Computed properties of La4Cu8Ge2SbP5 (Fmm2)

This crystal was built from La2Ni4GeSb3 (P-4m2) by replacing Ni by Cu, then replacing 83.3% of the Sb by P in an ordered pattern.

Method
Structure relaxed by r2SCAN in a DFT program. Relaxed separately: the hybrid HSE06 and PBEsol.

Computing times, on virtual CPUs of a shared AMD EPYC server
Method | k-points | One run
r2SCAN | 5×5×5 | 2.6 min on 2 CPUs
PBEsol | 5×5×5 | 2.9 min on 1 CPU
r2SCAN+SOC | 5×5×5 | 1.7 min on 6 CPUs
HSE06 | 5×5×5 | 91 s on 16 CPUs
One run is the wall time to compute the 20-atom cell from scratch, at fixed geometry with those k-points, plus any analysis of its bands, orbitals and charges, which differs between methods.

The formation energy's elemental references include orthorhombic P. HSE06 tends to make a metal's bands too wide and its moments too large, so a GGA is often nearer to measurement. The density of states is a broadened average over interpolated bands, and can be 20% or more from the value at the Fermi level itself.

Structure
Orthorhombic, Fmm2 (No. 42), with a = 8.497 Å, b = 8.509 Å, c = 19.569 Å
Cu 8d (0.223, 0, 0.2540), 8c (0, 0.223, 0.2541), 4a (0, 0, 0.0621), 4a (0, 0, 0.5548), 8b (1/4, 1/4, 0.4366)
Ge 8c (0, 0.255, 0.4986)
P 8d (0.255, 0, 0.4987), 4a (0, 0, 0.1801), 8b (1/4, 1/4, 0.3176)
Sb 4a (0, 0, 0.6882)
La 4a (0, 0, 0.8704), 4a (0, 0, 0.3815), 8b (1/4, 1/4, 0.1217)

Properties
Property | r2SCAN | HSE06 | PBEsol
Formation energy (eV/atom) | −0.737 | −0.761 | −0.716
Volume per atom (Å³) | 17.68 | 17.80 | 17.09
Density of states within 0.4 eV of E_F (states/eV per atom) | 0.18 | 0.12 | 0.21

It has no band gap in r2SCAN. It has none in HSE06 either.

Stability
At 0 K, the machine-learned potential MACE-MPA-0 finds no imaginary vibration in a supercell of 80 atoms. Its r2SCAN energy of mixing from La2Cu4GeSb3 and La2Cu4GeP3 in the P-4m2 structure is +4 meV/atom.